Relaxed structures: Ti3Cu

Biaxial strain was applied to Ti3Cu in the (110) plane. Positive strain is tensile. The atoms and the rest of the lattice relaxed, so that the only stress is the imposed one.

Ti3Cu (Pm-3m), relaxed in LDA (CP2K):
{"group": "Pm-3m", "cell": {"a": 3.877}, "sites": [["Cu", "1a", 0, 0, 0], ["Ti", "3c", 0, 0.5, 0.5]]}

Ti3Cu (Pm-3m), -1% biaxial strain in the (110) plane, relaxed in PBEsol (Quantum ESPRESSO) (doubtful):
{"group": "Cmmm", "cell": {"a": 5.484, "b": 5.619, "c": 3.878}, "sites": [["Cu", "2a", 0, 0, 0], ["Ti", "2b", 0, 0.5, 0], ["Ti", "4f", 0.25, 0.25, 0.5]]}

Ti3Cu (Pm-3m), -1% biaxial strain in the (110) plane, relaxed in LDA (CP2K):
{"group": "Cmmm", "cell": {"a": 5.428, "b": 5.573, "c": 3.838}, "sites": [["Cu", "2a", 0, 0, 0], ["Ti", "2b", 0, 0.5, 0], ["Ti", "4f", 0.25, 0.25, 0.5]]}

Ti3Cu (Pm-3m), -0.5% biaxial strain in the (110) plane, relaxed in PBEsol (Quantum ESPRESSO) (doubtful):
{"group": "Cmmm", "cell": {"a": 5.512, "b": 5.581, "c": 3.898}, "sites": [["Cu", "2a", 0, 0, 0], ["Ti", "2b", 0, 0.5, 0], ["Ti", "4f", 0.25, 0.25, 0.5]]}

Ti3Cu (Pm-3m), -0.5% biaxial strain in the (110) plane, relaxed in LDA (CP2K):
{"group": "Cmmm", "cell": {"a": 5.456, "b": 5.529, "c": 3.858}, "sites": [["Cu", "2a", 0, 0, 0], ["Ti", "2b", 0, 0.5, 0], ["Ti", "4f", 0.25, 0.25, 0.5]]}

Ti3Cu (Pm-3m), +0.5% biaxial strain in the (110) plane, relaxed in PBEsol (Quantum ESPRESSO) (doubtful):
{"group": "Cmmm", "cell": {"a": 5.497, "b": 5.567, "c": 3.937}, "sites": [["Cu", "2a", 0, 0, 0], ["Ti", "2b", 0, 0.5, 0], ["Ti", "4f", 0.25, 0.25, 0.5]]}

Ti3Cu (Pm-3m), +0.5% biaxial strain in the (110) plane, relaxed in LDA (CP2K):
{"group": "Cmmm", "cell": {"a": 5.439, "b": 5.511, "c": 3.897}, "sites": [["Cu", "2a", 0, 0, 0], ["Ti", "2b", 0, 0.5, 0], ["Ti", "4f", 0.25, 0.25, 0.5]]}

Ti3Cu (Pm-3m), +1% biaxial strain in the (110) plane, relaxed in PBEsol (Quantum ESPRESSO) (doubtful):
{"group": "Cmmm", "cell": {"a": 5.451, "b": 5.595, "c": 3.956}, "sites": [["Cu", "2a", 0, 0, 0], ["Ti", "2b", 0, 0.5, 0], ["Ti", "4f", 0.25, 0.25, 0.5]]}

Ti3Cu (Pm-3m), +1% biaxial strain in the (110) plane, relaxed in LDA (CP2K):
{"group": "Cmmm", "cell": {"a": 5.398, "b": 5.538, "c": 3.916}, "sites": [["Cu", "2a", 0, 0, 0], ["Ti", "2b", 0, 0.5, 0], ["Ti", "4f", 0.25, 0.25, 0.5]]}

Ti3Cu (Pm-3m), +1% biaxial strain in the (110) plane, other dimensions held, relaxed in PBEsol (Quantum ESPRESSO) (doubtful):
{"group": "Cmmm", "cell": {"a": 5.54, "b": 5.595, "c": 3.956}, "sites": [["Cu", "2a", 0, 0, 0], ["Ti", "2b", 0, 0.5, 0], ["Ti", "4f", 0.25, 0.25, 0.5]]}

Ti3Cu (Pm-3m), +1% biaxial strain in the (110) plane, other dimensions held, relaxed in LDA (CP2K):
{"group": "Cmmm", "cell": {"a": 5.483, "b": 5.538, "c": 3.916}, "sites": [["Cu", "2a", 0, 0, 0], ["Ti", "2b", 0, 0.5, 0], ["Ti", "4f", 0.25, 0.25, 0.5]]}
